Crystal record: ScNiSi (Pnma)

The starting structure is Materials Project mp-22426.

VASP relaxed the atoms and the lattice in PBE, with PBE PAW potentials (Si, Sc_sv, Ni_pv), a 520 eV cutoff, Gaussian smearing of 0.1 eV and 4×7×4 k-points along the computed cell's own vectors. The spins are collinear and spin–orbit coupling is left out, so no moment has an orbital part. An atom's moment is the part within a sphere round it, so the atoms' moments needn't add up to the cell's.

Computing times, on virtual CPUs of a shared Intel Xeon server
Method | k-points | Work | Runs | Total CPU time
PBE (VASP) | 4×7×4 | 1 cell of 12 atoms, relaxed | 5 | 3.9 h
A total includes any relaxation, mostly from another method's geometry, and further runs for band edges, spin states, other properties or references, whose cells and meshes can differ.

The PBE formation energy is against the pure elements, each relaxed by the same method, and has no fitted corrections. In a test on known compounds, such values lay typically 0.05 eV per atom from measured enthalpies, and over 0.18 in one case of ten. It doesn't show whether the crystal is stable against other compounds.

The crystal is orthorhombic, Pnma (No. 62), with a = 6.421 Å, b = 4.010 Å, c = 6.949 Å. These and the sites are of the conventional cell, and the computed one has 12 atoms.

Element | Site | Position | Spin moment in PBE (μB)
Si | 4c | 0.3008, 1/4, 0.0927 | 0.00
Sc | 4c | 0.0064, 3/4, 0.2027 | 0.00
Ni | 4c | 0.1852, 1/4, 0.4203 | 0.00

Property | Method and value
Net spin moment of the 12-atom cell | PBE gives 0.00 μB
Formation energy | PBE gives −0.888 eV/atom
Volume | PBE gives 14.91 Å³ per atom

In PBE the state given has no atom with a moment of 0.1 μB or more, and no gap or one of under 0.1 eV. Its spins started with sizes of 1.5 μB on Ni. The crystal was first relaxed from a start with parallel spins, and two other patterns of signs were then tried at that geometry. Both ended with much the same moments as the first. An order that wasn't tried may lie lower. The relaxation kept the symmetry of the atoms and their starting spins. Any distortions of under 0.02 Å were then averaged out.

The measured lattice constant a is 6.38 Å (Crystallography Open Database entry 1523283, 1976), while PBE gives 6.421 Å. The measured lattice constant b is 4.02 Å (Crystallography Open Database entry 1523283, 1976), while PBE gives 4.010 Å. The measured lattice constant c is 6.93 Å (Crystallography Open Database entry 1523283, 1976), while PBE gives 6.949 Å.